Relaxed structures: InGa3O6

One point defect at a time was put into InGa3O6: O vacancy (site 1 of 6); O vacancy (site 2 of 6); In-on-Ga antisite (site 2 of 3). The perfect cell has 30 atoms. Its lattice was held, and the atoms relaxed.

InGa3O6 (Cm), relaxed in r2SCAN:
{"group": "Cm", "cell": {"a": 12.578, "b": 3.132, "c": 5.938, "beta": 103.03}, "sites": [["Ga", "2a", 0.0866, 0, 0.7925], ["Ga", "2a", 0.3458, 0, 0.692], ["Ga", "2a", 0.403, 0.5, 0.201], ["In", "2a", 0.156, 0.5, 0.3194], ["O", "2a", 0.0056, 0.5, 0.7406], ["O", "2a", 0.1663, 0, 0.0892], ["O", "2a", 0.1778, 0, 0.5837], ["O", "2a", 0.3334, 0.5, 0.448], ["O", "2a", 0.3426, 0.5, 0.8878], ["O", "2a", 0.4831, 0, 0.2458]]}

A neutral O vacancy (site 1 of 6) in InGa3O6 (Cm), 30-atom cell, relaxed in r2SCAN:
29
Lattice="-1.3784 3.1322 5.7762 -4.9105 1.5661 -5.8191 -6.2889 -4.6984 -0.0429" pbc="T T T"
O -5.354 -0.09 -4.322
Ga -9.717 -1.546 -4.079
O -7.772 -1.564 -3.435
O -9.871 0.068 -2.692
O -3.62 1.554 -2.621
In -7.861 -3.127 -1.885
In -7.808 -0.02 -1.9
O -5.713 3.141 -1.464
O -5.745 -0.014 -1.449
Ga -11.083 0.02 -1.257
Ga -4.801 -1.577 -1.22
Ga -4.815 1.557 -1.194
O -8.298 -1.561 -0.56
O -8.237 1.556 -0.576
O -1.949 0.003 -0.498
O -4.496 -1.531 0.604
O -10.823 0.011 0.568
O -4.509 1.521 0.627
Ga -7.65 -1.338 1.171
Ga -1.276 0.001 1.2
Ga -7.638 1.334 1.168
O -6.732 -3.039 1.439
Ga -4.553 -0.004 1.771
Ga -4.804 3.118 1.755
O -9.146 -1.572 2.359
O -2.724 0.003 2.406
O -4.943 1.511 3.153
In -2.878 1.577 3.952
O -7.13 0.006 4.235

A neutral O vacancy (site 1 of 6) in InGa3O6 (Cm), 30-atom cell, relaxed in PBE:
29
Lattice="-1.3904 3.1734 5.8403 -5.0076 1.5867 -5.8966 -6.3981 -4.7602 -0.0563" pbc="T T T"
O -5.456 -0.088 -4.373
Ga -9.901 -1.566 -4.144
O -7.918 -1.586 -3.49
O -10.04 0.066 -2.738
O -3.683 1.574 -2.647
In -8.003 -3.168 -1.924
In -7.947 -0.021 -1.938
O -5.855 -0.014 -1.473
O -5.819 3.182 -1.496
Ga -11.292 0.021 -1.298
Ga -4.902 -1.597 -1.25
Ga -4.916 1.577 -1.219
O -8.424 -1.581 -0.586
O -8.363 1.575 -0.605
O -1.968 0.004 -0.508
O -4.58 -1.552 0.599
O -11.016 0.011 0.552
O -4.595 1.542 0.626
Ga -7.781 -1.361 1.169
Ga -1.287 0.002 1.209
Ga -7.769 1.356 1.165
O -6.844 -3.082 1.447
Ga -4.614 -0.005 1.78
Ga -4.892 3.159 1.771
O -9.302 -1.592 2.371
O -2.767 0.003 2.425
O -5.015 1.536 3.188
In -2.919 1.6 3.993
O -7.244 0.006 4.248

A neutral O vacancy (site 2 of 6) in InGa3O6 (Cm), 30-atom cell, relaxed in r2SCAN:
29
Lattice="-1.3784 3.1322 5.7762 -4.9105 1.5661 -5.8191 -6.2889 -4.6984 -0.0429" pbc="T T T"
O -5.333 -0.008 -4.326
Ga -9.684 -1.572 -4.077
O -7.728 -1.572 -3.44
O -9.884 -0.035 -2.648
O -3.591 1.591 -2.604
In -7.815 -3.129 -1.892
In -7.825 -0.003 -1.899
O -5.731 0.038 -1.481
Ga -11.183 -0.154 -1.267
Ga -4.787 -1.562 -1.215
Ga -4.903 1.723 -1.228
O -8.223 -1.566 -0.56
O -8.201 1.592 -0.583
O -1.896 -0.027 -0.537
O -4.493 -1.563 0.614
O -10.802 -0.027 0.561
O -4.497 1.593 0.593
Ga -7.646 -1.557 1.157
Ga -1.362 -0.01 1.197
Ga -7.663 1.565 1.155
O -6.742 -3.135 1.538
O -6.712 0.009 1.471
Ga -4.775 0.017 1.739
Ga -4.773 3.124 1.782
O -9.087 -1.562 2.352
O -2.814 -0.001 2.377
O -4.904 1.571 3.173
In -2.766 1.563 3.91
O -7.105 -0.035 4.319

A neutral O vacancy (site 2 of 6) in InGa3O6 (Cm), 30-atom cell, relaxed in PBE:
29
Lattice="-1.3904 3.1734 5.8403 -5.0076 1.5867 -5.8966 -6.3981 -4.7602 -0.0563" pbc="T T T"
O -5.436 -0.006 -4.391
Ga -9.86 -1.592 -4.14
O -7.86 -1.591 -3.497
O -10.045 -0.032 -2.7
O -3.643 1.61 -2.638
In -7.944 -3.17 -1.935
In -7.954 -0.003 -1.939
O -5.834 0.045 -1.513
Ga -11.379 -0.164 -1.306
Ga -4.988 1.754 -1.25
Ga -4.901 -1.584 -1.24
O -8.35 -1.589 -0.587
O -8.329 1.609 -0.609
O -1.913 -0.022 -0.546
O -10.989 -0.024 0.548
O -4.574 -1.587 0.607
O -4.58 1.612 0.599
Ga -7.773 -1.582 1.155
Ga -1.375 -0.006 1.212
Ga -7.782 1.586 1.15
O -6.83 0.006 1.473
O -6.858 -3.175 1.564
Ga -4.864 0.01 1.744
Ga -4.86 3.171 1.787
O -9.24 -1.586 2.361
O -2.857 0.001 2.399
O -4.996 1.593 3.205
In -2.867 1.585 3.941
O -7.221 -0.043 4.352

A neutral In-on-Ga antisite (site 2 of 3) in InGa3O6 (Cm), 30-atom cell, relaxed in r2SCAN:
30
Lattice="-1.3784 3.1322 5.7762 -4.9105 1.5661 -5.8191 -6.2889 -4.6984 -0.0429" pbc="T T T"
O -5.321 0.036 -4.351
Ga -9.646 -1.582 -4.135
O -7.702 -1.549 -3.439
O -3.49 1.579 -2.775
O -9.867 0.006 -2.664
In -7.767 -3.13 -1.941
In -7.849 -0.016 -1.878
O -5.815 -0.131 -1.474
O -5.813 3.248 -1.505
Ga -11.089 0.028 -1.268
Ga -4.793 -1.599 -1.151
In -4.73 1.558 -1.177
O -8.342 -1.615 -0.58
O -2.07 0.051 -0.535
O -8.212 1.567 -0.55
O -10.675 0.002 0.509
O -4.437 -1.558 0.645
O -4.454 1.558 0.796
Ga -7.672 -1.585 1.126
Ga -1.416 0.012 1.176
Ga -7.629 1.579 1.173
O -6.698 -3.143 1.407
O -6.721 -0.019 1.457
Ga -4.749 3.178 1.737
Ga -4.787 -0.021 1.837
O -9.082 -1.572 2.346
O -2.799 -0.009 2.427
O -4.967 1.541 3.232
In -2.946 1.583 3.937
O -7.128 0.003 4.33

A neutral In-on-Ga antisite (site 2 of 3) in InGa3O6 (Cm), 30-atom cell, relaxed in PBE:
30
Lattice="-1.3904 3.1734 5.8403 -5.0076 1.5867 -5.8966 -6.3981 -4.7602 -0.0563" pbc="T T T"
O -5.423 0.034 -4.405
Ga -9.826 -1.604 -4.203
O -7.845 -1.572 -3.495
O -3.554 1.598 -2.801
O -10.036 0.009 -2.707
In -7.91 -3.171 -1.973
In -7.988 -0.017 -1.918
O -5.921 -0.134 -1.511
O -5.921 3.293 -1.541
Ga -11.298 0.031 -1.308
Ga -4.892 -1.621 -1.18
In -4.847 1.58 -1.209
O -8.466 -1.631 -0.602
O -8.334 1.586 -0.576
O -2.085 0.047 -0.544
O -10.868 0.002 0.493
O -4.519 -1.581 0.64
O -4.53 1.58 0.787
Ga -7.795 -1.604 1.127
Ga -1.429 0.011 1.188
Ga -7.756 1.599 1.171
O -6.814 -3.184 1.417
O -6.834 -0.018 1.465
Ga -4.83 3.219 1.747
Ga -4.869 -0.02 1.847
O -9.236 -1.59 2.354
O -2.843 -0.009 2.447
O -5.038 1.561 3.265
In -2.988 1.604 3.976
O -7.248 0.003 4.36
